Relaxed structures: YAgO2

In YAgO2, every Ag atom was replaced by Li, Na or Au. Each began in the structure of YAgO2, and the atoms and the lattice relaxed within its symmetry.

YLiO2 (P63/mmc), unstable to distortion according to a learned potential, relaxed in LDA (ABINIT):
{"group": "P6_3/mmc", "cell": {"a": 3.423, "c": 11.33}, "sites": [["Li", "2c", "1/3", "2/3", 0.25], ["O", "4f", "1/3", "2/3", 0.0957], ["Y", "2a", 0, 0, 0]]}

YNaO2 (P63/mmc), unstable to distortion according to a learned potential, relaxed in PBEsol (VASP):
{"group": "P6_3/mmc", "cell": {"a": 3.465, "c": 12.882}, "sites": [["Na", "2c", "1/3", "2/3", 0.25], ["O", "4f", "1/3", "2/3", 0.085], ["Y", "2a", 0, 0, 0]]}

YNaO2 (P63/mmc), unstable to distortion according to a learned potential, relaxed in r2SCAN (VASP):
{"group": "P6_3/mmc", "cell": {"a": 3.485, "c": 12.908}, "sites": [["Na", "2c", "1/3", "2/3", 0.25], ["O", "4f", "1/3", "2/3", 0.0855], ["Y", "2a", 0, 0, 0]]}

YNaO2 (P63/mmc), unstable to distortion according to a learned potential, relaxed in LDA (SIESTA):
{"group": "P6_3/mmc", "cell": {"a": 3.441, "c": 12.742}, "sites": [["Na", "2c", "1/3", "2/3", 0.25], ["O", "4f", "1/3", "2/3", 0.0851], ["Y", "2a", 0, 0, 0]]}

YAuO2 (P63/mmc), relaxed in LDA (SIESTA):
{"group": "P6_3/mmc", "cell": {"a": 3.489, "c": 11.974}, "sites": [["Au", "2c", "1/3", "2/3", 0.25], ["O", "4f", "1/3", "2/3", 0.0823], ["Y", "2a", 0, 0, 0]]}

YNaO2 (P63/mmc), held on the lattice of YAgO2, relaxed in PBEsol (VASP):
{"group": "P6_3/mmc", "cell": {"a": 3.488, "c": 12.247}, "sites": [["Na", "2c", "1/3", "2/3", 0.25], ["O", "4f", "1/3", "2/3", 0.0837], ["Y", "2a", 0, 0, 0]]}

YNaO2 (P63/mmc), held on the lattice of YAgO2, relaxed in r2SCAN (VASP):
{"group": "P6_3/mmc", "cell": {"a": 3.503, "c": 12.41}, "sites": [["Na", "2c", "1/3", "2/3", 0.25], ["O", "4f", "1/3", "2/3", 0.0846], ["Y", "2a", 0, 0, 0]]}

YNaO2 (P63/mmc), held on the lattice of YAgO2, relaxed in LDA (SIESTA):
{"group": "P6_3/mmc", "cell": {"a": 3.457, "c": 12.206}, "sites": [["Na", "2c", "1/3", "2/3", 0.25], ["O", "4f", "1/3", "2/3", 0.0841], ["Y", "2a", 0, 0, 0]]}
